Relaxed structures: LaGaOS2

In LaGaOS2, a fraction x of the S atoms was replaced by Se. Every composition used one cell of 20 atoms with 8 of these sites, and the atoms and the lattice relaxed.

LaGaOS2 (Pbcm), relaxed in BEEF-vdW (VASP):
{"group": "Pbcm", "cell": {"a": 5.834, "b": 11.584, "c": 5.636}, "sites": [["Ga", "4d", 0.4818, 0.6636, 0.75], ["La", "4d", 0.148, 0.1082, 0.25], ["O", "4c", 0.3711, 0.25, 0], ["S", "4d", 0.0997, 0.654, 0.75], ["S", "4d", 0.3422, 0.5111, 0.25]]}

LaGaOS2 (Pbcm), relaxed in r2SCAN+D3(BJ)-ATM (our DFT code):
{"group": "Pbcm", "cell": {"a": 5.772, "b": 11.455, "c": 5.552}, "sites": [["Ga", "4d", 0.4807, 0.6644, 0.75], ["La", "4d", 0.1497, 0.1074, 0.25], ["O", "4c", 0.3762, 0.25, 0], ["S", "4d", 0.0985, 0.655, 0.75], ["S", "4d", 0.343, 0.5106, 0.25]]}

LaGaOS2 (Pbcm), relaxed in HSE12s+SOC (our DFT code):
{"group": "Pbcm", "cell": {"a": 5.772, "b": 11.489, "c": 5.539}, "sites": [["Ga", "4d", 0.4813, 0.6653, 0.75], ["La", "4d", 0.1511, 0.1078, 0.25], ["O", "4c", 0.3773, 0.25, 0], ["S", "4d", 0.0987, 0.6541, 0.75], ["S", "4d", 0.3429, 0.5094, 0.25]]}

La4Ga4O4Se3S5 (Pm), relaxed in PBEsol (our DFT code):
{"group": "Pm", "cell": {"a": 5.842, "b": 5.551, "c": 11.502, "beta": 90.3}, "sites": [["Ga", "1a", 0.4769, 0, 0.3357], ["Ga", "1a", 0.5108, 0, 0.8381], ["Ga", "1b", 0.4885, 0.5, 0.1628], ["Ga", "1b", 0.5277, 0.5, 0.669], ["La", "1a", 0.1553, 0, 0.6043], ["La", "1a", 0.8441, 0, 0.11], ["La", "1b", 0.155, 0.5, 0.8907], ["La", "1b", 0.8418, 0.5, 0.3944], ["O", "2c", 0.3733, 0.2506, 0.7499], ["O", "2c", 0.6266, 0.2484, 0.2505], ["S", "1a", 0.0954, 0, 0.3463], ["S", "1a", 0.3416, 0, 0.013], ["S", "1a", 0.6609, 0, 0.5096], ["S", "1b", 0.6578, 0.5, 0.9876], ["S", "1b", 0.9063, 0.5, 0.6533], ["Se", "1a", 0.909, 0, 0.8443], ["Se", "1b", 0.0904, 0.5, 0.1552], ["Se", "1b", 0.3386, 0.5, 0.4849]]}

La4Ga4O4Se3S5 (Pm), relaxed in HSE12s+SOC (our DFT code):
{"group": "Pm", "cell": {"a": 5.882, "b": 5.583, "c": 11.632, "beta": 90.27}, "sites": [["Ga", "1a", 0.4805, 0, 0.3334], ["Ga", "1a", 0.5084, 0, 0.8357], ["Ga", "1b", 0.491, 0.5, 0.1653], ["Ga", "1b", 0.5239, 0.5, 0.6711], ["La", "1a", 0.1567, 0, 0.6046], ["La", "1a", 0.8429, 0, 0.1102], ["La", "1b", 0.1561, 0.5, 0.8907], ["La", "1b", 0.8408, 0.5, 0.394], ["O", "2c", 0.3769, 0.2507, 0.7502], ["O", "2c", 0.6232, 0.2486, 0.2503], ["S", "1a", 0.1024, 0, 0.346], ["S", "1a", 0.3431, 0, 0.0088], ["S", "1a", 0.6605, 0, 0.5055], ["S", "1b", 0.6563, 0.5, 0.9918], ["S", "1b", 0.899, 0.5, 0.6535], ["Se", "1a", 0.9037, 0, 0.8444], ["Se", "1b", 0.0958, 0.5, 0.1552], ["Se", "1b", 0.3387, 0.5, 0.4889]]}

La4Ga4O4Se3S5 (Pm), relaxed in HSE06 (our DFT code):
{"group": "Pm", "cell": {"a": 5.889, "b": 5.595, "c": 11.638, "beta": 90.27}, "sites": [["Ga", "1a", 0.4799, 0, 0.3341], ["Ga", "1a", 0.509, 0, 0.8363], ["Ga", "1b", 0.4904, 0.5, 0.1647], ["Ga", "1b", 0.5245, 0.5, 0.6704], ["La", "1a", 0.1566, 0, 0.6045], ["La", "1a", 0.843, 0, 0.1101], ["La", "1b", 0.1561, 0.5, 0.8907], ["La", "1b", 0.8408, 0.5, 0.3941], ["O", "2c", 0.3756, 0.2507, 0.7501], ["O", "2c", 0.6245, 0.2486, 0.2504], ["S", "1a", 0.1016, 0, 0.3463], ["S", "1a", 0.343, 0, 0.0094], ["S", "1a", 0.6606, 0, 0.5062], ["S", "1b", 0.6565, 0.5, 0.9912], ["S", "1b", 0.8998, 0.5, 0.6534], ["Se", "1a", 0.9045, 0, 0.8445], ["Se", "1b", 0.0951, 0.5, 0.155], ["Se", "1b", 0.3385, 0.5, 0.4882]]}

LaGaOSeS (P21/m), relaxed in PBEsol (our DFT code):
{"group": "P2_1/m", "cell": {"a": 5.87, "b": 5.566, "c": 11.536, "beta": 90.34}, "sites": [["Ga", "2e", 0.4714, 0.25, 0.3297], ["Ga", "2e", 0.4881, 0.75, 0.161], ["La", "2e", 0.1559, 0.75, 0.8906], ["La", "2e", 0.1571, 0.25, 0.6068], ["O", "4f", 0.3746, 0.501, 0.7514], ["S", "2e", 0.0935, 0.25, 0.3455], ["S", "2e", 0.3423, 0.25, 0.0131], ["Se", "2e", 0.0909, 0.75, 0.1545], ["Se", "2e", 0.3376, 0.75, 0.4866]]}

LaGaOSeS (P21/m), relaxed in BEEF-vdW (VASP):
{"group": "P2_1/m", "cell": {"a": 5.985, "b": 5.696, "c": 11.776, "beta": 90.34}, "sites": [["Ga", "2e", 0.4749, 0.25, 0.3288], ["Ga", "2e", 0.4904, 0.75, 0.1611], ["La", "2e", 0.1552, 0.75, 0.8898], ["La", "2e", 0.1591, 0.25, 0.6071], ["O", "4f", 0.3727, 0.5008, 0.7517], ["S", "2e", 0.1014, 0.25, 0.3449], ["S", "2e", 0.3428, 0.25, 0.0106], ["Se", "2e", 0.0959, 0.75, 0.154], ["Se", "2e", 0.336, 0.75, 0.4891]]}

LaGaOSeS (P21/m), relaxed in r2SCAN+D3(BJ)-ATM (our DFT code):
{"group": "P2_1/m", "cell": {"a": 5.902, "b": 5.613, "c": 11.631, "beta": 90.31}, "sites": [["Ga", "2e", 0.4751, 0.25, 0.328], ["Ga", "2e", 0.4907, 0.75, 0.1623], ["La", "2e", 0.1544, 0.75, 0.8911], ["La", "2e", 0.1568, 0.25, 0.6066], ["O", "4f", 0.3763, 0.5009, 0.7517], ["S", "2e", 0.1006, 0.25, 0.3439], ["S", "2e", 0.3434, 0.25, 0.0105], ["Se", "2e", 0.0965, 0.75, 0.1554], ["Se", "2e", 0.3377, 0.75, 0.4896]]}

LaGaOSeS (P21/m), relaxed in HSE12s+SOC (our DFT code):
{"group": "P2_1/m", "cell": {"a": 5.907, "b": 5.599, "c": 11.672, "beta": 90.32}, "sites": [["Ga", "2e", 0.4755, 0.25, 0.3274], ["Ga", "2e", 0.4909, 0.75, 0.1634], ["La", "2e", 0.1566, 0.75, 0.8906], ["La", "2e", 0.158, 0.25, 0.6072], ["O", "4f", 0.3778, 0.501, 0.7517], ["S", "2e", 0.1011, 0.25, 0.3447], ["S", "2e", 0.3437, 0.25, 0.0089], ["Se", "2e", 0.0964, 0.75, 0.1544], ["Se", "2e", 0.3375, 0.75, 0.4907]]}

LaGaOSeS (P21/m), relaxed in HSE06 (our DFT code):
{"group": "P2_1/m", "cell": {"a": 5.914, "b": 5.611, "c": 11.676, "beta": 90.32}, "sites": [["Ga", "2e", 0.4749, 0.25, 0.3281], ["Ga", "2e", 0.4903, 0.75, 0.1627], ["La", "2e", 0.1566, 0.75, 0.8906], ["La", "2e", 0.1581, 0.25, 0.6071], ["O", "4f", 0.3765, 0.501, 0.7516], ["S", "2e", 0.1003, 0.25, 0.345], ["S", "2e", 0.3434, 0.25, 0.0096], ["Se", "2e", 0.0957, 0.75, 0.1543], ["Se", "2e", 0.3374, 0.75, 0.49]]}

La2Ga2O2Se3S (Pmc21), relaxed in PBEsol (our DFT code):
{"group": "Pmc2_1", "cell": {"a": 5.586, "b": 5.943, "c": 11.656}, "sites": [["Ga", "2a", 0, 0.4873, 0.8368], ["Ga", "2b", 0.5, 0.4828, 0.6689], ["La", "2a", 0, 0.1618, 0.1071], ["La", "2b", 0.5, 0.1612, 0.3925], ["O", "4c", 0.2489, 0.3724, 0.2505], ["S", "2a", 0, 0.3389, 0.5088], ["Se", "2a", 0, 0.0925, 0.8448], ["Se", "2b", 0.5, 0.091, 0.6541], ["Se", "2b", 0.5, 0.3386, 0.9859]]}

La2Ga2O2Se3S (Pmc21), relaxed in HSE12s+SOC (our DFT code):
{"group": "Pmc2_1", "cell": {"a": 5.614, "b": 5.988, "c": 11.801}, "sites": [["Ga", "2a", 0, 0.4895, 0.8343], ["Ga", "2b", 0.5, 0.4854, 0.6712], ["La", "2a", 0, 0.1636, 0.1076], ["La", "2b", 0.5, 0.162, 0.3923], ["O", "4c", 0.2491, 0.3768, 0.2506], ["S", "2a", 0, 0.3411, 0.5043], ["Se", "2a", 0, 0.098, 0.8448], ["Se", "2b", 0.5, 0.0972, 0.654], ["Se", "2b", 0.5, 0.3398, 0.9903]]}

LaGaOSe2 (Pbcm), relaxed in PBEsol (our DFT code):
{"group": "Pbcm", "cell": {"a": 5.99, "b": 11.722, "c": 5.617}, "sites": [["Ga", "4d", 0.483, 0.6683, 0.75], ["La", "4d", 0.1607, 0.1086, 0.25], ["O", "4c", 0.3731, 0.25, 0], ["Se", "4d", 0.0919, 0.6546, 0.75], ["Se", "4d", 0.3369, 0.5132, 0.25]]}

LaGaOSe2 (Pbcm), relaxed in BEEF-vdW (VASP):
{"group": "Pbcm", "cell": {"a": 6.118, "b": 11.996, "c": 5.744}, "sites": [["Ga", "4d", 0.4855, 0.669, 0.75], ["La", "4d", 0.1615, 0.109, 0.25], ["O", "4c", 0.3716, 0.25, 0], ["Se", "4d", 0.0977, 0.6545, 0.75], ["Se", "4d", 0.3365, 0.5105, 0.25]]}

LaGaOSe2 (Pbcm), relaxed in r2SCAN+D3(BJ)-ATM (our DFT code):
{"group": "Pbcm", "cell": {"a": 6.021, "b": 11.826, "c": 5.663}, "sites": [["Ga", "4d", 0.486, 0.6698, 0.75], ["La", "4d", 0.1595, 0.1082, 0.25], ["O", "4c", 0.3751, 0.25, 0], ["Se", "4d", 0.0983, 0.6559, 0.75], ["Se", "4d", 0.3379, 0.5103, 0.25]]}

LaGaOSe2 (Pbcm), relaxed in HSE12s+SOC (our DFT code):
{"group": "Pbcm", "cell": {"a": 6.028, "b": 11.88, "c": 5.647}, "sites": [["Ga", "4d", 0.4864, 0.6707, 0.75], ["La", "4d", 0.1609, 0.1088, 0.25], ["O", "4c", 0.3766, 0.25, 0], ["Se", "4d", 0.0986, 0.655, 0.75], ["Se", "4d", 0.338, 0.5088, 0.25]]}

LaGaOSe2 (Pbcm), relaxed in HSE06 (our DFT code):
{"group": "Pbcm", "cell": {"a": 6.036, "b": 11.879, "c": 5.659}, "sites": [["Ga", "4d", 0.4857, 0.6699, 0.75], ["La", "4d", 0.1611, 0.1088, 0.25], ["O", "4c", 0.3754, 0.25, 0], ["Se", "4d", 0.0977, 0.6548, 0.75], ["Se", "4d", 0.3377, 0.5096, 0.25]]}
